Monoclinic Ba2Pt2Al3 from first principles

Ba2Pt2Al3 was built from Sr2Pt2Al3 (C2/m) by replacing Sr by Ba.

Structure relaxed by r2SCAN in our DFT code. Relaxed separately: the hybrid HSE06 (our DFT code), PBEsol (our DFT code) and the machine-learned potential PET-MAD-S 1.6.

Computing times, on virtual CPUs of a shared AMD EPYC server
Method | k-points | One run
r2SCAN (our DFT code) | 9×9×5 | 98 s on 1 CPU
PBEsol (our DFT code) | 9×9×5 | 75 s on 1 CPU
v2-sregTM (VASP) | 9×9×5 | not given
r2SCAN+SOC (our DFT code) | 9×9×5 | 2 min on 2 CPUs
HSE06 (our DFT code) | 7×7×4 | 54 s on 4 CPUs
PET-MAD-S 1.6 | n/a | under 1 s on 1 CPU
One run is the wall time to compute the 7-atom cell from scratch, at fixed geometry with those k-points, plus any analysis of its bands, orbitals and charges, which differs between methods.

HSE06 tends to make a metal's bands too wide and its moments too large, so a GGA is often nearer to measurement. The density of states is a broadened average over interpolated bands, and can be 20% or more from the value at the Fermi level itself.

The crystal is monoclinic (C2/m). Its primitive cell in POSCAR format:
Ba2Pt2Al3
1.0
6.1461 -2.106 -0.0979
6.1461 2.106 -0.0979
-4.2213 0 6.5753
Al Ba Pt
3 2 2
Direct
0 0 0
0.1639 0.1639 0.4288
0.8361 0.8361 0.5712
0.3651 0.3651 0.2381
0.6349 0.6349 0.7619
0.3751 0.3751 0.7892
0.6249 0.6249 0.2108

Property | r2SCAN | HSE06 | PBEsol | PET-MAD-S 1.6
Formation energy (eV/atom) | −0.838 | −0.852 | −0.757 | −0.862
Volume per atom (Å³) | 24.07 | 24.02 | 23.32 | 24.22
Bulk modulus (GPa) | 69 | 66 | 69 | 62
Density of states within 0.4 eV of E_F (states/eV per atom) | 0.52 | 0.45 | 0.56 | n/a
Shear modulus (GPa) | 31 | 31 | 32 | 31
Debye temperature from elasticity (K) | 237 | 237 | 237 | 238

It has no band gap in r2SCAN. It has none in HSE06 either.

At 0 K, PBEsol finds no imaginary vibration at the zone centre.